Monoclinic HfZrBr4Cl2 from first principles

This crystal was derived from ZrI2Cl (Ama2) by making a 1 + 1 superlattice of Zr and Hf (100) planes (on the ordered crystal's own axes), then replacing I by Br.

Method
The geometry is from r2SCAN+D3(BJ) (VASP, 450 eV cutoff) under symmetry constraints. Single-point runs followed with the hybrid HSE06+D3(BJ) (VASP) and TM (VASP). Values from rev-vdW-DF2 (VASP) follow a separate relaxation.

Computing times, on virtual CPUs of a shared Intel Xeon server
Method | k-points | One run
r2SCAN+D3(BJ) (VASP) | 6×6×6 | not given
r2SCAN+D3(BJ) (GPAW) | 6×6×6 | 4.8 min on 8 CPUs
rev-vdW-DF2 (VASP) | 6×6×6 | not given
TM (VASP) | 6×6×6 | not given
HSE03 (VASP) | 3×3×3 | not given
HSE06+D3(BJ) (VASP) | 3×3×3 | not given
One run is the wall time to compute the 8-atom cell from scratch, at fixed geometry with those k-points, plus any analysis of its bands, orbitals and charges, which differs between methods.

The formation energy's elemental references include the Br2 molecule. TM is Tao and Mo's meta-GGA, which comes from an expansion of the density matrix. TM typically makes a semiconductor's gap 1.0 eV too narrow. The density of states is a broadened average over interpolated bands, and can be 20% or more from the value at the Fermi level itself.

Structure
The crystal is monoclinic (C2). Its primitive cell in POSCAR format:
HfZrBr4Cl2
1.0
-0.0142 -0.0242 6.0908
-6.634 0.0199 0.0019
3.2304 -5.7944 0.0019
Cl Hf Zr Br
2 1 1 4
Direct
0.2435 0.3007 0.9919
0.7565 0.0081 0.6993
0 0.0007 0.9993
0.5 0.9976 0.0024
0.2417 0.0012 0.3325
0.7583 0.6675 0.9988
0.2462 0.6752 0.6677
0.7538 0.3323 0.3248

Properties
Property | r2SCAN+D3(BJ) | HSE06+D3(BJ) | rev-vdW-DF2 | TM
Band gap (eV) | 0.04 | 0.44 | 0.00 | 0.00
Formation energy (eV/atom) | −1.857 | n/a | −1.713 | n/a
Volume per atom (Å³) | 29.22 | n/a | 28.79 | n/a
Density of states within 0.4 eV of E_F (states/eV per atom) | n/a | n/a | 0.59 | 0.58